Relaxed structures: PdSe

A uniaxial stress strained PdSe along [0001]. Positive strain is tensile. The atoms and the rest of the lattice relaxed, so that the only stress is the imposed one.

PdSe (P63/mmc), -1% uniaxial strain along [0001], relaxed in r2SCAN (VASP):
{"group": "P6_3/mmc", "cell": {"a": 3.848, "c": 5.733}, "sites": [["Pd", "2a", 0, 0, 0], ["Se", "2c", "1/3", "2/3", 0.25]]}

PdSe (P63/mmc), -1% uniaxial strain along [0001], relaxed in PBE (Quantum ESPRESSO):
{"group": "P6_3/mmc", "cell": {"a": 3.893, "c": 5.703}, "sites": [["Pd", "2a", 0, 0, 0], ["Se", "2c", "1/3", "2/3", 0.25]]}

PdSe (P63/mmc), -1% uniaxial strain along [0001], relaxed in PBEsol (SIESTA):
{"group": "P6_3/mmc", "cell": {"a": 3.845, "c": 5.641}, "sites": [["Pd", "2a", 0, 0, 0], ["Se", "2c", "1/3", "2/3", 0.25]]}

PdSe (P63/mmc), +1% uniaxial strain along [0001], relaxed in r2SCAN (VASP):
{"group": "P6_3/mmc", "cell": {"a": 3.818, "c": 5.849}, "sites": [["Pd", "2a", 0, 0, 0], ["Se", "2c", "1/3", "2/3", 0.25]]}

PdSe (P63/mmc), +1% uniaxial strain along [0001], relaxed in PBE (Quantum ESPRESSO):
{"group": "P6_3/mmc", "cell": {"a": 3.864, "c": 5.819}, "sites": [["Pd", "2a", 0, 0, 0], ["Se", "2c", "1/3", "2/3", 0.25]]}

PdSe (P63/mmc), +1% uniaxial strain along [0001], relaxed in PBEsol (SIESTA):
{"group": "P6_3/mmc", "cell": {"a": 3.814, "c": 5.755}, "sites": [["Pd", "2a", 0, 0, 0], ["Se", "2c", "1/3", "2/3", 0.25]]}

PdSe (P63/mmc), +2% uniaxial strain along [0001], relaxed in r2SCAN (VASP):
{"group": "P6_3/mmc", "cell": {"a": 3.804, "c": 5.907}, "sites": [["Pd", "2a", 0, 0, 0], ["Se", "2c", "1/3", "2/3", 0.25]]}

PdSe (P63/mmc), +2% uniaxial strain along [0001], relaxed in PBE (Quantum ESPRESSO):
{"group": "P6_3/mmc", "cell": {"a": 3.849, "c": 5.876}, "sites": [["Pd", "2a", 0, 0, 0], ["Se", "2c", "1/3", "2/3", 0.25]]}

PdSe (P63/mmc), +2% uniaxial strain along [0001], relaxed in PBEsol (GPAW):
{"group": "P6_3/mmc", "cell": {"a": 3.798, "c": 5.754}, "sites": [["Pd", "2a", 0, 0, 0], ["Se", "2c", "1/3", "2/3", 0.25]]}

PdSe (P63/mmc), +2% uniaxial strain along [0001], other dimensions held, relaxed in r2SCAN (VASP):
{"group": "P6_3/mmc", "cell": {"a": 3.833, "c": 5.907}, "sites": [["Pd", "2a", 0, 0, 0], ["Se", "2c", "1/3", "2/3", 0.25]]}

PdSe (P63/mmc), +2% uniaxial strain along [0001], other dimensions held, relaxed in PBE (Quantum ESPRESSO):
{"group": "P6_3/mmc", "cell": {"a": 3.879, "c": 5.876}, "sites": [["Pd", "2a", 0, 0, 0], ["Se", "2c", "1/3", "2/3", 0.25]]}

PdSe (P63/mmc), +2% uniaxial strain along [0001], other dimensions held, relaxed in PBEsol (SIESTA):
{"group": "P6_3/mmc", "cell": {"a": 3.83, "c": 5.812}, "sites": [["Pd", "2a", 0, 0, 0], ["Se", "2c", "1/3", "2/3", 0.25]]}
